Relaxed structures: BaS2

In BaS2, every Ba atom was replaced by Be or Mg. Each began in the structure of BaS2, and the atoms and the lattice relaxed within its symmetry.

BaS2 (C2/c), relaxed in RPBE (GPAW):
{"group": "C2/c", "cell": {"a": 9.526, "b": 4.913, "c": 9.249, "beta": 118.15}, "sites": [["Ba", "4e", 0, 0.1403, 0.25], ["S", "8f", 0.1621, 0.3554, 0.0197]]}

BaS2 (C2/c), relaxed in PBE (SIESTA):
{"group": "C2/c", "cell": {"a": 9.301, "b": 4.816, "c": 9.106, "beta": 117.31}, "sites": [["Ba", "4e", 0, 0.1378, 0.75], ["S", "8f", 0.16, 0.3607, 0.5208]]}

BeS2 (Cccm), relaxed in PBEsol (VASP):
{"group": "Cccm", "cell": {"a": 5.38, "b": 7.487, "c": 6.143}, "sites": [["Be", "4b", 0, 0.5, 0.25], ["S", "8l", 0.2086, 0.3873, 0]]}

BeS2 (Cccm), relaxed in r2SCAN (VASP):
{"group": "Cccm", "cell": {"a": 5.423, "b": 7.53, "c": 6.15}, "sites": [["Be", "4a", 0, 0, 0.25], ["S", "8l", 0.2084, 0.1141, 0]]}

MgS2 (C2/m), relaxed in PBEsol (VASP):
{"group": "C2/m", "cell": {"a": 6.784, "b": 3.943, "c": 5.073, "beta": 116.56}, "sites": [["Mg", "2b", 0, 0.5, 0], ["S", "4i", 0.0752, 0, 0.7301]]}

MgS2 (started in C2/m), relaxed in RPBE (GPAW):
{"group": "R-3m", "cell": {"a": 4.031, "c": 13.837}, "sites": [["Mg", "3b", 0, 0, 0.5], ["S", "6c", 0, 0, 0.0766]]}

MgS2 (C2/m), relaxed in r2SCAN (VASP):
{"group": "C2/m", "cell": {"a": 6.816, "b": 3.933, "c": 5.099, "beta": 116.47}, "sites": [["Mg", "2b", 0, 0.5, 0], ["S", "4i", 0.0761, 0, 0.728]]}

MgS2 (C2/m), relaxed in PBE (SIESTA):
{"group": "C2/m", "cell": {"a": 6.93, "b": 4.01, "c": 5.144, "beta": 116.73}, "sites": [["Mg", "2a", 0, 0, 0], ["S", "4i", 0.0766, 0.5, 0.7312]]}
